K2ThSnSe2S2 (P2/m)

K2ThSnSe2S2 was built from K2ThSnSe4 (P2/m) by replacing 50% of the Se by S in an ordered pattern.

How was it computed?
r2SCAN: meta-GGA DFT (our DFT code), gave the structure
HSE06: hybrid DFT (our DFT code), at the r2SCAN geometry
PBEsol: plane-wave DFT (our DFT code), relaxed for itself

Computing times, on virtual CPUs of a shared AMD EPYC server
Method | k-points | One run
r2SCAN (our DFT code) | 3×6×3 | 56 s on 1 CPU
PBEsol (our DFT code) | 3×6×3 | 30 s on 1 CPU
r2SCAN+D3(BJ)-ATM (our DFT code) | 3×6×3 | 34 s on 1 CPU
HLE17 (VASP) | 3×6×3 | not given
B1WC (VASP) | 2×3×2 | not given
HSE06 (our DFT code) | 2×3×2 | 54 s on 1 CPU
One run is the wall time to compute the 8-atom cell from scratch, at fixed geometry with those k-points, plus any analysis of its bands, orbitals and charges, which differs between methods.

Spin-orbit coupling is left out of the properties listed below, though the crystal holds Th. The formation energy's elemental references include the S8 molecule.

What does the calculation predict?
Method | Band gap (eV) | Formation energy (eV/atom) | Volume per atom (Å³) | Bulk modulus (GPa)
r2SCAN | 1.57 | −1.527 | 29.91 | n/a
HSE06 | 1.86 | n/a | n/a | n/a
PBEsol | 1.19 | −1.327 | 28.95 | 37

In r2SCAN the gap is indirect; the valence edge is mainly S p, Sn s and Se p; the conduction edge is mainly Th d.

What is known of its stability?
At 0 K, r2SCAN finds it unstable, with imaginary vibration at the zone centre (down to 42i cm⁻¹), though PBEsol in the program VASP finds no imaginary vibration at the zone centre. Its r2SCAN energy of mixing from K2ThSnSe4 and K2ThSnS4 in the P2/m structure is +21 meV/atom.

Where are the atoms?
The crystal is monoclinic (P2/m). Its primitive cell in JSON:
{"lattice_angstrom": [[7.4747, 0.0, -0.0299], [0.0, 4.3214, 0.0], [-2.4285, 0.0, 7.4165]], "species": ["K", "K", "Se", "Se", "S", "S", "Sn", "Th"], "fractional": [[0.0, 0.0, 0.0], [0.5, 0.5, 0.0], [0.2325, 0.0, 0.7175], [0.7675, 0.0, 0.2825], [0.2454, 0.5, 0.3006], [0.7546, 0.5, 0.6994], [0.5, 0.0, 0.5], [0.0, 0.5, 0.5]]}